Relaxed structures: Zr2TiSnTe8

Sheets with different numbers of (100) layers were taken from layered Zr2TiSnTe8, stacked as in the bulk. Indices refer to the conventional cell of the ordered crystal (P2/m). Each sheet stands free in vacuum, and its atoms and in-plane lattice relaxed.

Zr2TiSnTe8 (P2/m), relaxed in r2SCAN+D3(BJ):
{"group": "P2/m", "cell": {"a": 6.617, "b": 8.03, "c": 6.933, "beta": 90.55}, "sites": [["Sn", "1a", 0, 0, 0], ["Te", "2m", 0.2701, 0, 0.6497], ["Te", "2n", 0.2614, 0.5, 0.6799], ["Te", "4o", 0.2573, 0.2685, 0.1649], ["Ti", "1b", 0, 0.5, 0], ["Zr", "2k", 0, 0.2526, 0.5]]}

A sheet of Zr2TiSnTe8 (P2/m), 1 layer, relaxed in r2SCAN+D3(BJ):
12
Lattice="6.9073 0 0 0 7.9888 0 0 0 16.6495" pbc="T T F"
Te 4.468 0 6.522
Te 1.122 2.144 6.596
Te 4.683 3.994 6.582
Te 1.122 5.845 6.596
Sn 0 0 8.325
Zr 3.454 2.016 8.325
Ti 0 3.994 8.325
Zr 3.454 5.973 8.325
Te 2.439 0 10.128
Te 5.785 2.144 10.053
Te 2.224 3.994 10.067
Te 5.785 5.845 10.053

A sheet of Zr2TiSnTe8 (P2/m), 1 layer, relaxed in rVV10:
12
Lattice="6.9557 0 0 0 8.1077 0 0 0 16.6495" pbc="T T F"
Te 4.435 0 6.477
Te 1.144 2.223 6.555
Te 4.712 4.054 6.558
Te 1.144 5.885 6.555
Sn 0 0 8.325
Zr 3.478 2.04 8.325
Ti 0 4.054 8.325
Zr 3.478 6.068 8.325
Te 5.811 2.223 10.095
Te 2.244 4.054 10.092
Te 5.811 5.885 10.095
Te 2.521 0 10.173

A sheet of Zr2TiSnTe8 (P2/m), 2 layers, relaxed in r2SCAN+D3(BJ):
24
Lattice="6.9044 0 0 0 7.9828 0 0 0 23.2168" pbc="T T F"
Te 4.458 0 6.425
Te 1.163 2.189 6.499
Te 4.713 3.991 6.515
Te 1.163 5.794 6.499
Sn 0.028 0 8.133
Zr 3.478 2.015 8.264
Ti 0.007 3.991 8.294
Zr 3.478 5.967 8.264
Te 5.825 2.099 9.949
Te 5.825 5.884 9.949
Te 2.435 0 10.032
Te 2.255 3.991 10.003
Te 4.595 0 13.185
Te 4.776 3.991 13.213
Te 1.206 2.099 13.268
Te 1.206 5.884 13.268
Ti 0.12 3.991 14.923
Zr 3.553 2.015 14.953
Zr 3.553 5.967 14.953
Sn 0.099 0 15.083
Te 5.867 2.189 16.718
Te 2.318 3.991 16.702
Te 5.867 5.794 16.718
Te 2.573 0 16.792

A sheet of Zr2TiSnTe8 (P2/m), 2 layers, relaxed in rVV10:
24
Lattice="6.9688 0 0 0 8.113 0 0 0 23.2168" pbc="T T F"
Te 4.395 0 6.385
Te 1.204 2.317 6.461
Te 4.756 4.056 6.516
Te 1.204 5.796 6.461
Sn 0.026 0 8.065
Zr 3.507 2.041 8.289
Ti 6.951 4.056 8.345
Zr 3.507 6.072 8.289
Te 5.874 2.141 9.99
Te 2.279 4.056 10.049
Te 5.874 5.972 9.99
Te 2.487 0 10.083
Te 4.61 0 13.134
Te 1.223 2.141 13.226
Te 4.818 4.056 13.168
Te 1.223 5.972 13.226
Zr 3.589 2.041 14.928
Ti 0.145 4.056 14.872
Zr 3.589 6.072 14.928
Sn 0.102 0 15.151
Te 2.34 4.056 16.701
Te 2.701 0 16.832
Te 5.892 2.317 16.756
Te 5.892 5.796 16.756
